Relaxed structures from a DFT study of S on O's site in ZnInGaO4 (R3m)

They can include metastable forms and reference structures, such as a clean host or a free molecule. Learned potentials proposed many of the starting structures, and made any amorphous part.

A periodic cell (Ga9In9O35SZn9, charge +5, net moment 1 μB), relaxed in HSE06:
63
Lattice="-4.966 -8.6013 0 4.966 -8.6013 0 -1.6553 -4.7785 8.5883" pbc="T T T"
Zn -3.293 -5.989 0.046
Zn 3.258 -5.787 0.049
Zn -4.888 -8.522 0.169
Zn -3.077 -11.615 0.349
O 3.028 -9.949 0.273
O 0.043 -3.695 0.51
O -0.034 -15.293 0.612
O -1.494 -12.531 0.643
O -3.307 -9.636 0.571
O -0.132 -9.524 0.577
O -1.612 -6.734 0.587
O 1.552 -6.6 0.583
O -0.141 -17.307 2.344
O 1.708 -8.64 2.328
O 1.636 -14.223 2.356
O 0.151 -11.539 2.357
O 3.21 -11.482 2.445
O -3.285 -11.523 2.538
Ga -3.354 -9.605 2.549
Ga 0.033 -9.599 2.493
Ga -1.677 -6.684 2.526
Ga 1.617 -6.694 2.533
Ga -0.051 -3.798 2.532
Ga -0.045 -15.306 2.564
O -1.677 -14.378 2.598
Ga -1.568 -12.479 2.619
O -0.052 -5.695 2.628
O -1.68 -8.636 2.69
Ga 3.226 -9.618 2.762
Ga 1.674 -12.431 2.88
O 0.124 -9.679 4.412
O 0.035 -15.385 4.492
O -5.093 -12.364 4.534
O -1.61 -12.407 4.507
O -3.462 -9.545 4.494
O 1.611 -6.803 4.473
O -1.828 -6.695 4.515
O -1.739 -18.238 4.594
O 1.67 -12.431 4.696
In -1.597 -8.736 5.126
In -0.029 -5.749 5.38
In -0.128 -17.275 5.536
In -1.722 -14.357 5.493
In 1.537 -14.319 5.569
In -3.354 -11.483 5.554
In 1.595 -8.637 5.644
In -0.053 -11.476 5.7
In 3.288 -11.493 5.756
O -3.391 -13.406 6.529
O -1.732 -10.418 6.53
O -0.165 -7.683 6.545
O -1.689 -16.255 6.619
O -0.097 -13.434 6.647
O -5.001 -10.496 6.732
O 1.613 -10.537 6.694
O -1.74 -5.128 6.827
O 1.391 -16.259 6.995
Zn -1.603 -7.038 7.65
Zn -1.831 -16.113 8.532
S 0.881 -16.091 8.457
Zn -3.381 -13.381 8.477
Zn -1.72 -10.378 8.51
Zn -0.283 -13.207 8.576

A periodic cell (Ga9In9O35SZn9, charge +4), relaxed in HSE06:
63
Lattice="-4.966 -8.6013 0 4.966 -8.6013 0 -1.6553 -4.7785 8.5883" pbc="T T T"
Zn 1.679 -8.581 0.027
Zn 3.277 -5.742 0.032
Zn -0.571 -11.178 0.228
Zn -3.318 -6.304 0.254
O -3.278 -9.55 0.55
O -0.103 -15.44 0.594
O -1.86 -12.444 0.575
O 3.297 -9.628 0.573
O -0.006 -9.465 0.588
O -1.551 -6.712 0.625
O 1.632 -6.692 0.585
O -0.091 -3.822 0.572
O 1.643 -14.24 2.324
O 0.059 -11.516 2.309
Ga -0.042 -15.271 2.519
O -1.666 -14.322 2.505
Ga -1.699 -12.438 2.529
O 3.187 -11.536 2.458
Ga -3.263 -9.575 2.481
Ga 3.288 -9.604 2.521
Ga 1.675 -6.69 2.541
Ga -0.04 -3.801 2.541
O -3.347 -11.477 2.567
Ga 0.022 -9.532 2.569
O -1.633 -8.586 2.567
O 1.681 -8.6 2.567
Ga -1.588 -6.669 2.59
O 0.011 -17.22 2.667
O 0.06 -5.692 2.672
Ga 1.604 -12.434 2.825
O 0.032 -15.156 4.44
O -1.533 -12.372 4.432
O -1.621 -18.184 4.533
O -3.215 -9.615 4.452
O 0.022 -9.633 4.479
O -1.662 -6.617 4.483
O -3.163 -15.327 4.578
O 1.627 -12.417 4.638
O -4.984 -12.269 4.576
In 0.131 -17.125 5.071
In -3.187 -11.483 5.418
In -1.595 -14.223 5.48
In -1.605 -8.58 5.505
In 1.627 -8.64 5.489
In 0.039 -5.701 5.516
In 3.284 -11.454 5.626
In 1.697 -14.318 5.663
In 0.01 -11.441 5.709
O -3.286 -7.66 6.465
O -0.014 -13.399 6.649
O -3.262 -13.326 6.561
O -1.68 -10.492 6.603
O 0.041 -7.625 6.565
O -1.588 -4.742 6.636
O 1.7 -10.455 6.652
O -1.307 -16.48 6.884
O -0.068 -18.666 6.968
S -0.482 -17.42 7.891
Zn -3.281 -7.636 8.436
Zn -3.287 -13.341 8.529
Zn -0.157 -7.644 8.523
Zn -1.621 -10.487 8.561
Zn -1.691 -4.905 8.572

A periodic cell (Ga9In9O35SZn9, charge +3, net moment 1 μB), relaxed in HSE06:
63
Lattice="-4.966 -8.6013 0 4.966 -8.6013 0 -1.6553 -4.7785 8.5883" pbc="T T T"
Zn 1.678 -8.594 0.01
Zn 3.295 -5.76 0.016
Zn 0.007 -5.722 0.001
Zn -0.651 -11.152 0.38
O -3.268 -9.581 0.549
O -0.04 -15.366 0.584
O -1.885 -12.489 0.613
O 3.331 -9.558 0.579
O -0.027 -9.436 0.594
O -1.661 -6.656 0.582
O 1.647 -6.701 0.568
O -0.1 -3.82 0.579
O 1.63 -14.196 2.378
O 0.007 -11.489 2.392
O 3.166 -11.512 2.44
Ga 0.005 -15.274 2.52
O -3.366 -11.481 2.54
Ga -3.269 -9.579 2.489
Ga 3.302 -9.579 2.526
O -1.645 -8.562 2.528
Ga 1.673 -6.7 2.527
Ga -1.644 -6.642 2.542
Ga -0.055 -3.825 2.546
O 0.028 -17.219 2.625
O -1.657 -14.347 2.554
Ga -1.744 -12.46 2.595
Ga 0.004 -9.497 2.589
O 1.669 -8.599 2.555
O 0.046 -5.735 2.56
Ga 1.59 -12.397 2.858
O -3.176 -9.628 4.432
O -1.639 -18.169 4.504
O 0.032 -15.243 4.472
O -4.996 -12.392 4.493
O -1.588 -12.37 4.483
O 0.014 -9.633 4.485
O -1.65 -6.632 4.456
O -3.184 -15.35 4.573
O 1.635 -12.402 4.671
In 0.151 -17.235 5.208
In -1.6 -14.245 5.462
In -3.27 -11.476 5.531
In 1.627 -8.667 5.48
In -1.598 -8.597 5.503
In 0.035 -5.731 5.526
In 1.7 -14.339 5.631
In 3.349 -11.46 5.643
In -0.002 -11.455 5.727
O -3.231 -7.663 6.482
O -3.26 -13.389 6.574
O -0.012 -13.429 6.639
O -4.896 -10.474 6.588
O -1.654 -10.493 6.63
O 1.704 -10.461 6.646
O 0.054 -7.652 6.571
O -1.595 -4.782 6.635
O -1.189 -16.499 6.878
S -0.458 -17.036 8.185
Zn -3.221 -7.554 8.448
Zn -3.331 -13.293 8.536
Zn -5.005 -10.821 8.517
Zn -0.158 -7.665 8.527
Zn -1.639 -4.833 8.584

A periodic cell (Ga9In9O35SZn9, charge +2), relaxed in HSE06:
63
Lattice="-4.966 -8.6013 0 4.966 -8.6013 0 -1.6553 -4.7785 8.5883" pbc="T T T"
Zn -1.652 -14.339 0.043
Zn 1.659 -8.603 0.043
Zn -0.002 -5.734 0.004
Zn -0.604 -11.121 0.402
O -0.001 -15.334 0.577
O -1.877 -12.454 0.631
O -3.282 -9.574 0.556
O 3.347 -9.535 0.577
O -0.086 -9.351 0.63
O 1.655 -6.69 0.559
O -1.706 -6.617 0.571
O -0.089 -3.816 0.572
O 1.625 -14.177 2.41
O 3.158 -11.52 2.41
Ga 0.016 -15.274 2.518
O -1.648 -14.347 2.528
O -0.01 -11.462 2.456
Ga -3.281 -9.573 2.496
Ga 3.304 -9.579 2.518
O 1.669 -8.6 2.527
Ga 1.68 -6.703 2.526
Ga -1.665 -6.632 2.526
O 0.04 -5.756 2.531
Ga -0.054 -3.842 2.526
O 0.024 -17.216 2.614
Ga -1.736 -12.456 2.603
O -3.367 -11.483 2.564
Ga -0.012 -9.471 2.603
O -1.67 -8.544 2.564
Ga 1.58 -12.38 2.863
O -3.176 -9.634 4.431
O -1.651 -18.209 4.467
O 0.047 -15.27 4.467
O -5.005 -12.457 4.451
O -1.584 -12.427 4.501
O 0.038 -9.616 4.501
O -1.646 -6.639 4.451
O -3.18 -15.366 4.555
O 1.633 -12.411 4.674
In 0.141 -17.283 5.262
In -1.58 -14.318 5.525
In -3.269 -11.518 5.499
In 1.679 -8.674 5.526
In -1.592 -8.611 5.499
In 0.04 -5.756 5.516
In 1.7 -14.363 5.627
In 3.358 -11.492 5.628
In 0.003 -11.47 5.734
O -4.88 -10.579 6.498
O -3.209 -7.685 6.498
O -3.259 -13.425 6.579
O -1.65 -10.514 6.627
O 0.066 -7.665 6.579
O -1.596 -4.811 6.632
O 0.005 -13.441 6.661
O 1.711 -10.485 6.662
O -1.22 -16.499 6.755
S -0.482 -16.924 8.214
Zn -3.38 -13.251 8.534
Zn -5.015 -10.629 8.462
Zn -0.146 -7.651 8.534
Zn -3.234 -7.545 8.462
Zn -6.599 -13.393 8.583

A periodic cell (Ga9In9O35SZn9, charge +1, net moment 1 μB), relaxed in HSE06:
63
Lattice="-4.966 -8.6013 0 4.966 -8.6013 0 -1.6553 -4.7785 8.5883" pbc="T T T"
Zn -1.652 -14.322 0.016
Zn -4.946 -8.616 0.021
Zn 1.644 -8.613 0.016
Zn -0.006 -5.732 0.01
S 1.6 -12.397 0.194
O -0.022 -15.333 0.587
O -1.715 -12.404 0.58
O -3.29 -9.57 0.573
O -0.047 -9.519 0.58
O 3.333 -9.522 0.587
O -1.633 -6.745 0.585
O 1.659 -6.693 0.557
O 0.056 -3.816 0.584
O 0.013 -17.211 2.542
Ga 0.006 -15.291 2.542
O -1.644 -14.329 2.516
O 1.668 -14.281 2.5
Ga -1.639 -12.422 2.532
O 0.087 -11.519 2.474
O 3.266 -11.509 2.498
Ga -3.299 -9.565 2.542
Ga 0.006 -9.574 2.532
Ga 3.312 -9.564 2.542
O 1.655 -8.614 2.516
Ga 1.653 -6.688 2.506
O -0.006 -5.73 2.488
O -3.303 -11.472 2.581
O -1.649 -8.607 2.581
Ga -1.647 -6.693 2.551
Ga 0.005 -3.829 2.551
Ga 1.67 -12.435 2.833
O -3.331 -15.28 4.438
O -1.652 -18.196 4.476
O 0.033 -15.276 4.476
O -4.998 -12.424 4.486
O -1.601 -12.399 4.475
O -3.316 -9.554 4.492
O 0.004 -9.618 4.474
O -1.669 -6.663 4.485
O 1.649 -12.422 4.659
In -0.001 -17.201 5.503
In -1.659 -14.314 5.47
In -3.296 -11.471 5.492
In -1.645 -8.611 5.492
In 1.635 -8.609 5.47
In -0.002 -5.733 5.535
In 1.659 -14.349 5.629
In 3.324 -11.463 5.63
In -0.021 -11.456 5.687
O -1.711 -16.214 6.486
O -3.309 -13.374 6.569
O -0.029 -13.408 6.637
O -4.943 -10.533 6.576
O -1.684 -10.495 6.624
O 1.666 -10.473 6.637
O -3.279 -7.653 6.573
O -0.003 -7.649 6.57
O -1.633 -4.789 6.647
Zn -1.987 -16.058 8.403
Zn -3.328 -13.378 8.534
Zn -4.955 -10.813 8.519
Zn -0.013 -7.634 8.534
Zn -3.052 -7.51 8.516

A periodic cell (Ga9In9O35SZn9), relaxed in HSE06:
63
Lattice="-4.966 -8.6013 0 4.966 -8.6013 0 -1.6553 -4.7785 8.5883" pbc="T T T"
Zn -0.015 -5.726 0.016
S 1.658 -12.428 0.369
O 1.659 -6.692 0.55
O -0.022 -15.329 0.58
O -1.711 -12.418 0.578
O -3.313 -9.556 0.568
O -0.033 -9.513 0.578
O 3.331 -9.52 0.58
O -1.654 -6.737 0.577
O 0.041 -3.801 0.577
O 0.007 -17.206 2.532
Ga 0 -15.298 2.55
O -1.65 -14.328 2.514
Ga -1.658 -12.415 2.545
Ga -3.315 -9.554 2.547
Ga -0.009 -9.558 2.545
O 1.652 -8.608 2.514
Ga -1.658 -6.692 2.54
Ga 1.651 -6.687 2.512
O -0.007 -5.73 2.455
Ga 0.001 -3.818 2.54
O 1.651 -14.357 2.625
Ga 1.646 -12.418 2.649
O -3.309 -11.459 2.561
O -0.026 -11.452 2.577
O 3.328 -11.453 2.623
Ga 3.317 -9.552 2.55
O -1.662 -8.607 2.56
O -3.335 -15.277 4.45
O -1.655 -18.133 4.497
O -0.021 -15.304 4.497
O -4.959 -12.462 4.476
O -1.645 -12.422 4.499
O 1.629 -12.408 4.538
O 0.003 -9.567 4.499
O -3.323 -9.549 4.496
O -1.618 -6.677 4.477
In -1.667 -14.324 5.514
In 1.654 -14.333 5.508
In -3.305 -11.475 5.505
In 3.308 -11.468 5.509
In -1.647 -8.601 5.506
In 1.64 -8.595 5.514
In -0.008 -17.197 5.586
In -0.016 -11.459 5.623
In 0 -5.734 5.558
O -1.722 -16.207 6.545
O -4.97 -10.571 6.531
O -3.261 -7.61 6.532
O -3.315 -13.376 6.601
O -0.007 -13.393 6.612
O -1.679 -10.498 6.621
O 1.664 -10.498 6.612
O -0.004 -7.641 6.602
O -1.662 -4.773 6.601
Zn -1.888 -16.113 8.488
Zn -4.975 -10.781 8.468
Zn -3.085 -7.505 8.47
Zn -3.305 -19.106 8.585
Zn -3.325 -13.386 8.564
Zn -0.004 -13.389 8.584
Zn -0.003 -7.631 8.564
Zn -1.654 -4.78 8.57

A periodic cell (Ga9In9O35SZn9, charge +1, net moment 1 μB), relaxed in HSE06:
63
Lattice="-4.966 -8.6013 0 4.966 -8.6013 0 -1.6553 -4.7785 8.5883" pbc="T T T"
Zn -1.658 -14.317 0.018
Zn -4.956 -8.609 0.021
Zn 1.637 -8.61 0.018
Zn -0.018 -5.725 0.014
S 1.57 -12.377 0.251
O -0.022 -15.326 0.594
O -1.722 -12.4 0.582
O -3.303 -9.563 0.577
O -0.055 -9.514 0.582
O 3.328 -9.523 0.594
O -1.65 -6.727 0.591
O 1.649 -6.688 0.56
O 0.033 -3.811 0.591
Ga 0.004 -15.289 2.55
O -1.648 -14.329 2.517
O 1.666 -14.294 2.538
Ga -1.639 -12.424 2.529
O 0.103 -11.528 2.461
O 3.278 -11.501 2.537
Ga -3.304 -9.562 2.545
Ga 0.008 -9.572 2.529
Ga 3.31 -9.563 2.55
O 1.653 -8.611 2.516
Ga 1.646 -6.685 2.511
O -0.013 -5.727 2.491
O 0.006 -17.207 2.551
O -3.304 -11.47 2.568
O -1.651 -8.608 2.568
Ga -1.65 -6.694 2.556
Ga 0.005 -3.826 2.556
Ga 1.69 -12.446 2.825
O -3.341 -15.274 4.44
O -1.657 -18.19 4.486
O 0.026 -15.275 4.486
O -4.987 -12.424 4.497
O -1.596 -12.39 4.471
O -3.318 -9.553 4.496
O 0 -9.626 4.472
O -1.665 -6.672 4.496
O 1.649 -12.421 4.654
In -0.012 -17.195 5.51
In -1.662 -14.31 5.47
In -3.298 -11.47 5.499
In -1.648 -8.61 5.499
In 1.63 -8.607 5.47
In -0.003 -5.733 5.549
In 1.654 -14.347 5.619
In 3.319 -11.462 5.62
In -0.015 -11.46 5.691
O -1.726 -16.205 6.478
O -3.304 -13.369 6.578
O -0.031 -13.406 6.64
O -4.948 -10.523 6.58
O -1.686 -10.494 6.624
O 1.663 -10.472 6.64
O -3.291 -7.654 6.578
O -0.005 -7.656 6.578
O -1.638 -4.788 6.645
Zn -1.995 -16.053 8.386
Zn -4.97 -10.789 8.512
Zn -3.076 -7.507 8.511
Zn -3.333 -13.367 8.552
Zn -0.024 -7.635 8.552

A periodic cell (Ga9In9O35SZn9, charge +2, net moment 2 μB), relaxed in HSE06:
63
Lattice="-4.966 -8.6013 0 4.966 -8.6013 0 -1.6553 -4.7785 8.5883" pbc="T T T"
Zn -1.661 -14.337 0.019
Zn -4.938 -8.606 0.018
Zn 1.651 -8.596 0.017
Zn -0.004 -5.734 0.006
S 1.55 -12.331 0.121
O -0.018 -15.326 0.587
O -1.718 -12.413 0.572
O -3.289 -9.571 0.566
O -0.047 -9.501 0.572
O 3.339 -9.509 0.587
O -1.66 -6.695 0.585
O 1.651 -6.688 0.562
O 0.008 -3.817 0.581
O 0.097 -11.525 2.402
Ga 0.008 -15.288 2.545
O -1.644 -14.333 2.509
O 1.662 -14.257 2.484
Ga -1.643 -12.431 2.539
O -3.305 -11.484 2.544
O 3.243 -11.516 2.47
Ga -3.291 -9.569 2.53
Ga 0.011 -9.564 2.536
Ga 3.311 -9.564 2.542
O -1.641 -8.599 2.548
O 1.657 -8.613 2.509
Ga 1.661 -6.693 2.521
O 0.007 -5.738 2.505
O 0.016 -17.211 2.555
Ga -1.648 -6.682 2.556
Ga -0.002 -3.835 2.555
Ga 1.666 -12.432 2.854
O -1.651 -18.197 4.482
O -3.289 -15.305 4.477
O 0.031 -15.283 4.487
O -4.992 -12.424 4.486
O -1.581 -12.399 4.47
O -3.286 -9.573 4.476
O 0.015 -9.638 4.469
O -1.667 -6.671 4.488
O 1.649 -12.42 4.667
In 0.026 -17.223 5.452
In -1.637 -14.309 5.485
In -3.283 -11.484 5.49
In -1.628 -8.622 5.486
In 1.641 -8.633 5.483
In 0.01 -5.741 5.539
In 1.666 -14.352 5.625
In 3.331 -11.472 5.632
In -0.011 -11.463 5.706
O -1.656 -16.252 6.572
O -3.292 -13.383 6.576
O -0.021 -13.419 6.641
O -4.928 -10.529 6.567
O -1.679 -10.5 6.621
O 1.677 -10.478 6.642
O -3.276 -7.671 6.57
O 0.012 -7.663 6.576
O -1.622 -4.801 6.644
Zn -2.106 -15.983 8.422
Zn -3.338 -13.338 8.548
Zn -4.985 -10.816 8.488
Zn -0.039 -7.645 8.547
Zn -3.017 -7.449 8.476

A periodic cell (Ga9In9O35SZn9, charge +6), relaxed in DD-RSH-CAM:
63
Lattice="-4.966 -8.6013 0 4.966 -8.6013 0 -1.6553 -4.7785 8.5883" pbc="T T T"
Zn 0.059 -5.757 0.044
Zn -1.568 -14.46 0.056
Zn 1.822 -8.593 0.056
O -1.194 -12.165 0.191
O -0.004 -10.079 0.187
Zn -1.6 -8.377 0.248
Zn 1.493 -3.009 0.246
O -3.169 -9.63 0.489
O 0.07 -15.362 0.611
O 3.415 -9.569 0.61
O 1.696 -6.701 0.634
O -1.621 -6.554 0.678
O -0.092 -3.905 0.679
O -3.164 -11.568 2.329
O -1.486 -8.662 2.328
O -1.593 -14.258 2.454
O 1.67 -14.216 2.466
O 0.076 -11.502 2.523
O 3.223 -11.526 2.467
Ga -3.194 -9.614 2.54
O 1.628 -8.678 2.45
O 0.117 -17.26 2.555
Ga 0.067 -15.3 2.556
Ga 3.361 -9.596 2.555
Ga -1.638 -6.651 2.599
Ga 1.707 -6.709 2.568
Ga -0.016 -3.842 2.599
O 0.052 -5.754 2.728
Ga -1.558 -12.422 2.802
Ga 0.056 -9.626 2.802
Ga 1.668 -12.422 2.931
O -3.153 -9.638 4.445
O -1.617 -18.153 4.509
O 0.023 -15.313 4.512
O -4.894 -12.314 4.49
O -1.707 -6.793 4.49
O -3.197 -15.348 4.565
O -1.596 -12.38 4.631
O -0.001 -9.615 4.63
O 1.677 -12.428 4.737
In -0.041 -5.702 5.222
In 0.142 -17.275 5.349
In -1.546 -14.281 5.506
In 1.672 -8.71 5.505
In 1.694 -14.376 5.683
In -3.259 -11.455 5.654
In 3.373 -11.467 5.683
In -1.631 -8.637 5.654
In 0.042 -11.482 5.821
O -4.908 -10.447 6.637
O -3.329 -7.713 6.637
O -1.516 -4.848 6.576
O -3.223 -13.417 6.704
O 0.025 -13.444 6.707
O -1.64 -10.511 6.699
O 1.733 -10.488 6.705
O 0.084 -7.687 6.704
O -1.664 -16.239 6.852
Zn -3.644 -15.089 7.498
S -1.52 -16.32 8.403
Zn -4.952 -10.714 8.536
Zn -3.123 -7.543 8.536
Zn -6.518 -13.429 8.564

A periodic cell (Ga9In9O35SZn9, charge +5, net moment 1 μB), relaxed in DD-RSH-CAM:
63
Lattice="-4.966 -8.6013 0 4.966 -8.6013 0 -1.6553 -4.7785 8.5883" pbc="T T T"
Zn -3.295 -5.996 0.016
Zn 3.271 -5.777 0.044
Zn -4.886 -8.528 0.163
O 3.031 -9.958 0.285
Zn -3.106 -11.616 0.432
O 0.043 -3.7 0.523
O -0.023 -15.294 0.616
O -3.314 -9.633 0.589
O -0.122 -9.526 0.584
O -1.629 -6.733 0.593
O 1.565 -6.607 0.587
O -1.497 -12.52 0.664
O 1.705 -8.64 2.346
O -0.138 -17.303 2.36
O 1.634 -14.225 2.39
O 0.148 -11.538 2.39
O 3.22 -11.48 2.487
Ga 0.04 -9.606 2.493
Ga -1.68 -6.68 2.526
Ga 1.62 -6.691 2.53
Ga -0.058 -3.803 2.545
Ga -0.041 -15.302 2.561
O -1.67 -14.378 2.595
Ga -1.557 -12.482 2.63
O -3.291 -11.52 2.551
Ga -3.357 -9.598 2.556
O -0.053 -5.696 2.593
O -1.677 -8.64 2.687
Ga 3.227 -9.614 2.759
Ga 1.676 -12.429 2.886
O 0.126 -9.683 4.411
O 0.039 -15.383 4.493
O -5.088 -12.383 4.546
O -1.612 -12.412 4.51
O -3.455 -9.544 4.495
O 1.606 -6.783 4.467
O -1.821 -6.7 4.504
O -1.74 -18.22 4.587
O 1.676 -12.429 4.705
In -1.59 -8.742 5.107
In -0.03 -5.753 5.405
In -0.13 -17.27 5.517
In -1.721 -14.354 5.492
In 1.548 -14.315 5.552
In -3.349 -11.487 5.555
In 1.588 -8.629 5.626
In -0.046 -11.477 5.697
In 3.288 -11.468 5.713
O -3.384 -13.405 6.535
O -1.726 -10.428 6.521
O -0.174 -7.694 6.505
O -1.697 -16.253 6.59
O -0.087 -13.435 6.631
O -5.003 -10.493 6.698
O 1.623 -10.532 6.68
O -1.74 -5.181 6.827
O 1.38 -16.25 7.002
Zn -1.597 -7.072 7.638
S 0.837 -16.05 8.423
Zn -1.876 -16.097 8.499
Zn -3.378 -13.383 8.497
Zn -1.713 -10.386 8.521
Zn -0.276 -13.209 8.567

A periodic cell (Ga9In9O35SZn9, charge +4), relaxed in DD-RSH-CAM:
63
Lattice="-4.966 -8.6013 0 4.966 -8.6013 0 -1.6553 -4.7785 8.5883" pbc="T T T"
Zn 1.668 -8.588 0.022
Zn 3.268 -5.742 0.026
Zn -0.5 -11.228 0.259
Zn -3.328 -6.248 0.29
O -0.112 -15.43 0.615
O -1.856 -12.448 0.595
O 3.299 -9.622 0.583
O -3.288 -9.549 0.563
O -0.013 -9.471 0.605
O -1.563 -6.72 0.639
O 1.627 -6.697 0.591
O -0.087 -3.816 0.579
O 1.638 -14.24 2.337
O 0.058 -11.518 2.316
Ga -0.055 -15.269 2.524
O -1.679 -14.326 2.522
Ga -1.709 -12.442 2.531
O 3.19 -11.534 2.485
Ga -3.268 -9.578 2.482
Ga 3.284 -9.604 2.522
Ga 1.668 -6.691 2.537
Ga -0.041 -3.803 2.54
O -3.353 -11.478 2.566
Ga 0.016 -9.532 2.57
O -1.639 -8.59 2.576
O 1.676 -8.601 2.574
Ga -1.582 -6.674 2.592
O 0.06 -5.691 2.644
O 0.006 -17.221 2.672
Ga 1.604 -12.433 2.829
O 0.025 -15.16 4.436
O -1.538 -12.369 4.427
O -1.622 -18.183 4.537
O -3.222 -9.622 4.453
O 0.015 -9.636 4.476
O -1.648 -6.613 4.477
O -3.17 -15.332 4.585
O 1.618 -12.42 4.638
O -4.984 -12.276 4.582
In 0.13 -17.127 5.055
In -3.184 -11.487 5.408
In -1.6 -14.213 5.459
In 1.617 -8.651 5.471
In -1.607 -8.586 5.492
In 0.036 -5.705 5.532
In 1.696 -14.316 5.644
In 3.272 -11.459 5.605
In 0.004 -11.444 5.705
O -3.269 -7.649 6.435
O -3.263 -13.328 6.549
O -0.018 -13.402 6.632
O -1.682 -10.498 6.593
O 1.695 -10.458 6.636
O 0.037 -7.635 6.554
O -1.599 -4.74 6.625
O -1.262 -16.478 6.885
O -0.059 -18.653 6.979
S -0.424 -17.393 7.867
Zn -3.245 -7.615 8.41
Zn -3.29 -13.348 8.534
Zn -0.137 -7.645 8.531
Zn -1.634 -10.489 8.567
Zn -1.691 -4.883 8.575

A periodic cell (Ga9In9O35SZn9, charge +3, net moment 1 μB), relaxed in DD-RSH-CAM:
63
Lattice="-4.966 -8.6013 0 4.966 -8.6013 0 -1.6553 -4.7785 8.5883" pbc="T T T"
Zn 1.672 -8.594 0.015
Zn 3.294 -5.755 0.02
Zn 0.008 -5.723 0.008
Zn 0.012 -0.051 0.002
Zn -0.611 -11.177 0.419
O -0.036 -15.363 0.595
O -1.883 -12.487 0.636
O -3.268 -9.58 0.559
O 3.33 -9.561 0.587
O -0.029 -9.438 0.617
O -1.656 -6.667 0.595
O 1.65 -6.703 0.578
O -0.084 -3.818 0.589
O 1.629 -14.195 2.388
O 0.007 -11.489 2.409
O 3.166 -11.512 2.45
Ga 0.001 -15.271 2.521
O -3.368 -11.478 2.547
Ga -3.271 -9.579 2.492
Ga 3.298 -9.579 2.526
O -1.651 -8.562 2.538
Ga 1.673 -6.7 2.528
Ga -1.642 -6.643 2.546
O 0.026 -17.219 2.624
O -1.658 -14.346 2.556
Ga -1.751 -12.461 2.601
Ga 0.001 -9.491 2.594
O 1.668 -8.599 2.557
O 0.044 -5.734 2.554
Ga -0.052 -3.826 2.55
Ga 1.593 -12.399 2.868
O -3.184 -9.627 4.432
O -1.641 -18.167 4.5
O 0.027 -15.246 4.467
O -4.999 -12.395 4.494
O -1.599 -12.366 4.481
O 0.004 -9.628 4.482
O -1.648 -6.628 4.455
O -3.188 -15.348 4.571
O 1.631 -12.402 4.673
In 0.151 -17.236 5.187
In -1.603 -14.234 5.446
In -3.277 -11.472 5.529
In 1.614 -8.67 5.46
In -1.605 -8.597 5.498
In 0.031 -5.729 5.53
In 1.696 -14.337 5.622
In 3.343 -11.46 5.636
In -0.006 -11.454 5.718
O -3.23 -7.656 6.471
O -3.262 -13.385 6.566
O -0.019 -13.425 6.628
O -4.909 -10.48 6.583
O -1.655 -10.495 6.622
O 1.698 -10.457 6.635
O 0.05 -7.655 6.561
O -1.603 -4.779 6.629
O -1.174 -16.494 6.844
S -0.449 -17.027 8.133
Zn -3.182 -7.545 8.438
Zn -3.32 -13.306 8.543
Zn -4.996 -10.85 8.516
Zn -0.139 -7.666 8.534

A periodic cell (Ga9In9O35SZn9, charge +2), relaxed in DD-RSH-CAM:
63
Lattice="-4.966 -8.6013 0 4.966 -8.6013 0 -1.6553 -4.7785 8.5883" pbc="T T T"
Zn -1.655 -14.332 0.039
Zn -4.95 -8.611 0.002
Zn 1.652 -8.604 0.039
Zn -0.007 -5.73 0.008
Zn -0.552 -11.15 0.452
O -0.006 -15.329 0.589
O -3.285 -9.572 0.567
O 3.34 -9.533 0.588
O 1.656 -6.691 0.568
O -1.708 -6.626 0.579
O -0.082 -3.809 0.58
O -1.874 -12.452 0.657
O -0.086 -9.354 0.657
O 1.625 -14.18 2.427
O 3.161 -11.518 2.427
Ga 0.014 -15.273 2.521
O -1.653 -14.349 2.539
O -0.009 -11.463 2.471
Ga -3.285 -9.571 2.502
Ga 3.302 -9.578 2.521
O 1.669 -8.596 2.538
Ga 1.677 -6.702 2.524
Ga -1.664 -6.633 2.53
O 0.038 -5.756 2.517
Ga -0.053 -3.843 2.53
O 0.022 -17.215 2.602
Ga -1.743 -12.458 2.609
O -3.37 -11.479 2.566
Ga -0.014 -9.464 2.609
O -1.675 -8.544 2.566
Ga 1.585 -12.383 2.866
O -3.182 -9.631 4.433
O -1.653 -18.204 4.467
O 0.041 -15.27 4.467
O -5.004 -12.464 4.45
O -1.593 -12.422 4.499
O 0.03 -9.611 4.499
O -1.639 -6.636 4.45
O -3.185 -15.364 4.559
O 1.628 -12.408 4.674
In 0.145 -17.285 5.247
In -1.583 -14.306 5.504
In -3.272 -11.515 5.493
In 1.667 -8.678 5.505
In -1.595 -8.61 5.493
In 0.034 -5.753 5.524
In 1.699 -14.36 5.613
In 3.354 -11.493 5.613
In -0.003 -11.466 5.727
O -4.888 -10.594 6.48
O -3.2 -7.671 6.481
O -3.26 -13.422 6.567
O -0.002 -13.437 6.643
O -1.653 -10.513 6.617
O 1.705 -10.482 6.644
O 0.063 -7.666 6.568
O -1.605 -4.806 6.626
O -1.185 -16.519 6.744
S -0.473 -16.929 8.193
Zn -3.368 -13.267 8.541
Zn -5.015 -10.654 8.451
Zn -0.127 -7.653 8.541
Zn -3.213 -7.532 8.451
